Relaxed structures: InCdBiCl6

In InCdBiCl6, a fraction x of the Cl atoms was replaced by Br. Every composition used one cell of 9 atoms with 6 of these sites, and the atoms and the lattice relaxed.

InCdBiCl6 (P312), relaxed in HSE06 (our DFT code):
{"group": "P312", "cell": {"a": 6.995, "c": 7.026}, "sites": [["Bi", "1f", "2/3", "1/3", 0.5], ["Cd", "1d", "1/3", "2/3", 0.5], ["Cl", "6l", 0.0077, 0.3725, 0.2838], ["In", "1a", 0, 0, 0]]}

InCdBiCl6 (P312), relaxed in rev-vdW-DF2 (CP2K):
{"group": "P312", "cell": {"a": 7.063, "c": 6.574}, "sites": [["Bi", "1f", "2/3", "1/3", 0.5], ["Cd", "1d", "1/3", "2/3", 0.5], ["Cl", "6l", 0.0108, 0.3797, 0.2632], ["In", "1a", 0, 0, 0]]}

InCdBiBr2Cl4 (C2), relaxed in PBEsol (our DFT code):
{"group": "C2", "cell": {"a": 7.037, "b": 12.002, "c": 6.851, "beta": 92.19}, "sites": [["Bi", "2b", 0, 0.664, 0.5], ["Br", "4c", 0.2, 0.8197, 0.7467], ["Cd", "2b", 0, 0.3311, 0.5], ["Cl", "4c", 0.1429, 0.4923, 0.7205], ["Cl", "4c", 0.1853, 0.1825, 0.716], ["In", "2a", 0, 0.0159, 0]]}

InCdBiBr2Cl4 (C2), relaxed in r2SCAN (our DFT code):
{"group": "C2", "cell": {"a": 7.134, "b": 12.072, "c": 6.965, "beta": 92.72}, "sites": [["Bi", "2b", 0, 0.6646, 0.5], ["Br", "4c", 0.202, 0.8188, 0.7454], ["Cd", "2b", 0, 0.3305, 0.5], ["Cl", "4c", 0.1419, 0.4925, 0.718], ["Cl", "4c", 0.1888, 0.1822, 0.7117], ["In", "2a", 0, 0.018, 0]]}

InCdBiBr2Cl4 (C2), relaxed in r2SCAN+SOC (our DFT code):
{"group": "C2", "cell": {"a": 7.137, "b": 12.073, "c": 6.951, "beta": 92.85}, "sites": [["Bi", "2b", 0, 0.6651, 0.5], ["Br", "4c", 0.2013, 0.8191, 0.746], ["Cd", "2b", 0, 0.3308, 0.5], ["Cl", "4c", 0.1422, 0.4916, 0.7195], ["Cl", "4c", 0.1878, 0.1819, 0.7119], ["In", "2a", 0, 0.0188, 0]]}

InCdBiBr4Cl2 (C2), relaxed in PBEsol (our DFT code):
{"group": "C2", "cell": {"a": 7.034, "b": 12.353, "c": 6.938, "beta": 91.99}, "sites": [["Bi", "2b", 0, 0.3302, 0.5], ["Br", "4c", 0.1311, 0.5028, 0.2652], ["Br", "4c", 0.1635, 0.8132, 0.258], ["Cd", "2b", 0, 0.665, 0.5], ["Cl", "4c", 0.1826, 0.1792, 0.2868], ["In", "2a", 0, 0.0143, 0]]}

InCdBiBr4Cl2 (C2), relaxed in r2SCAN (our DFT code):
{"group": "C2", "cell": {"a": 7.098, "b": 12.503, "c": 7.066, "beta": 92.13}, "sites": [["Bi", "2b", 0, 0.3304, 0.5], ["Br", "4c", 0.13, 0.5019, 0.2688], ["Br", "4c", 0.1648, 0.8124, 0.2603], ["Cd", "2b", 0, 0.6649, 0.5], ["Cl", "4c", 0.1824, 0.1802, 0.291], ["In", "2a", 0, 0.0159, 0]]}

InCdBiBr4Cl2 (C2), relaxed in r2SCAN+SOC (our DFT code):
{"group": "C2", "cell": {"a": 7.1, "b": 12.505, "c": 7.05, "beta": 92.23}, "sites": [["Bi", "2b", 0, 0.3309, 0.5], ["Br", "4c", 0.1313, 0.5018, 0.2686], ["Br", "4c", 0.1643, 0.8123, 0.2589], ["Cd", "2b", 0, 0.6653, 0.5], ["Cl", "4c", 0.1836, 0.1794, 0.29], ["In", "2a", 0, 0.0167, 0]]}

InCdBiBr4Cl2 (C2), relaxed in rev-vdW-DF2 (CP2K):
{"group": "C2", "cell": {"a": 7.207, "b": 12.651, "c": 6.806, "beta": 92.12}, "sites": [["Bi", "2b", 0, 0.3302, 0.5], ["Br", "4c", 0.1271, 0.5029, 0.2589], ["Br", "4c", 0.1686, 0.808, 0.2442], ["Cd", "2b", 0, 0.6662, 0.5], ["Cl", "4c", 0.188, 0.1832, 0.277], ["In", "2a", 0, 0.0155, 0]]}

InCdBiBr5Cl (P1), relaxed in PBEsol (our DFT code):
9
Lattice="7.106 -0.0515 0.0622 -3.5975 6.2286 -0.1267 0.0618 -0.1097 6.9791" pbc="T T T"
Br -1.196 2.203 1.813
Br -1.029 6.07 1.801
Br 2.25 3.946 1.86
Cd -0.006 4.092 3.448
Bi 3.566 2.003 3.5
Cl -2.191 3.906 4.925
Br 1.229 2.289 5.141
Br 4.497 -0.102 5.209
In -3.482 6.032 6.751

InCdBiBr5Cl (P1), relaxed in r2SCAN (our DFT code):
9
Lattice="7.1764 -0.0645 0.0717 -3.644 6.3133 -0.1421 0.0708 -0.1213 7.0969" pbc="T T T"
Br -1.051 6.143 1.849
Br -1.215 2.224 1.859
Br 2.281 3.986 1.92
Cd -0.008 4.14 3.496
Bi 3.6 2.015 3.557
Cl -2.208 3.925 4.982
Br 1.256 2.336 5.212
Br 4.52 -0.097 5.284
In -3.512 6.094 6.83

InCdBiBr5Cl (P1), relaxed in r2SCAN+SOC (our DFT code):
9
Lattice="7.1796 -0.0595 0.075 -3.6413 6.3114 -0.1434 0.0741 -0.121 7.0877" pbc="T T T"
Br -1.212 2.232 1.849
Br -1.042 6.145 1.842
Br 2.278 3.988 1.916
Cd -0.007 4.138 3.502
Bi 3.603 2.014 3.551
Cl -2.203 3.944 4.979
Br 1.25 2.324 5.21
Br 4.544 -0.1 5.279
In 3.671 6.028 6.893

InCdBiBr6 (P312), relaxed in PBEsol (our DFT code):
{"group": "P312", "cell": {"a": 7.192, "c": 7.014}, "sites": [["Bi", "1f", "2/3", "1/3", 0.5], ["Br", "6l", 0.0105, 0.3687, 0.2676], ["Cd", "1d", "1/3", "2/3", 0.5], ["In", "1a", 0, 0, 0]]}

InCdBiBr6 (P312), relaxed in r2SCAN (our DFT code):
{"group": "P312", "cell": {"a": 7.275, "c": 7.142}, "sites": [["Bi", "1f", "2/3", "1/3", 0.5], ["Br", "6l", 0.0092, 0.3695, 0.271], ["Cd", "1d", "1/3", "2/3", 0.5], ["In", "1a", 0, 0, 0]]}

InCdBiBr6 (P312), relaxed in r2SCAN+SOC (our DFT code):
{"group": "P312", "cell": {"a": 7.277, "c": 7.126}, "sites": [["Bi", "1f", "2/3", "1/3", 0.5], ["Br", "6l", 0.01, 0.3692, 0.2702], ["Cd", "1d", "1/3", "2/3", 0.5], ["In", "1a", 0, 0, 0]]}

InCdBiBr6 (P312), relaxed in rev-vdW-DF2 (CP2K):
{"group": "P312", "cell": {"a": 7.37, "c": 6.879}, "sites": [["Bi", "1f", "2/3", "1/3", 0.5], ["Br", "6l", 0.0112, 0.3771, 0.2571], ["Cd", "1d", "1/3", "2/3", 0.5], ["In", "1a", 0, 0, 0]]}
